Relaxed structures: Pt2Pd3

The outermost plane of Pd on both faces of a (100) film of Pt2Pd3 was replaced by Ni, Zn or Ru. The film has 10 atoms in its cell. They relaxed, at the in-plane lattice that an earlier step gave it.

A (100) film of Pt2Pd3, about 8 Å thick ({211} on the underlying cubic axes), relaxed in PBE (VASP):
10
Lattice="6.8522 0 0 0 2.789 0 0 0 20.2094" pbc="T T F"
Pd 3.221 1.394 6.603
Pt 1.013 0 7.35
Pd 5.646 1.394 7.957
Pt 3.4 0 8.931
Pd 1.104 1.394 9.754
Pd 5.72 0 10.455
Pt 3.424 1.394 11.278
Pd 1.179 0 12.252
Pt 5.811 1.394 12.86
Pd 3.603 0 13.606

A (100) film of Pt2Pd3, about 8 Å thick ({211} on the underlying cubic axes), with Ni for the outermost Pd, spin-polarized, relaxed in PBE (VASP):
10
Lattice="6.8522 0 0 0 2.789 0 0 0 20.0022" pbc="T T F"
Ni 3.149 1.394 6.72
Pt 1.092 0 7.264
Pd 5.658 1.394 7.785
Pt 3.453 0 8.799
Pd 1.117 1.394 9.683
Pd 5.707 0 10.32
Pt 3.372 1.394 11.203
Pd 1.166 0 12.218
Pt 5.732 1.394 12.738
Ni 3.676 0 13.283

A (100) film of Pt2Pd3, about 8 Å thick ({211} on the underlying cubic axes), with Zn for the outermost Pd, relaxed in PBE (VASP):
10
Lattice="6.8522 0 0 0 2.789 0 0 0 20.0022" pbc="T T F"
Zn 3.208 1.394 6.598
Pt 1.107 0 7.258
Pd 5.656 1.394 7.749
Pt 3.464 0 8.774
Pd 1.133 1.394 9.683
Pd 5.692 0 10.319
Pt 3.361 1.394 11.229
Pd 1.168 0 12.253
Pt 5.717 1.394 12.744
Zn 3.617 0 13.404

A (100) film of Pt2Pd3, about 8 Å thick ({211} on the underlying cubic axes), with Ru for the outermost Pd, spin-polarized, relaxed in PBE (VASP):
10
Lattice="6.8522 0 0 0 2.789 0 0 0 20.0022" pbc="T T F"
Ru 3.245 1.394 6.614
Pt 1.119 0 7.162
Pd 5.684 1.394 7.772
Pt 3.476 0 8.812
Pd 1.099 1.394 9.627
Pd 5.726 0 10.375
Pt 3.348 1.394 11.191
Pd 1.14 0 12.23
Pt 5.706 1.394 12.84
Ru 3.579 0 13.388
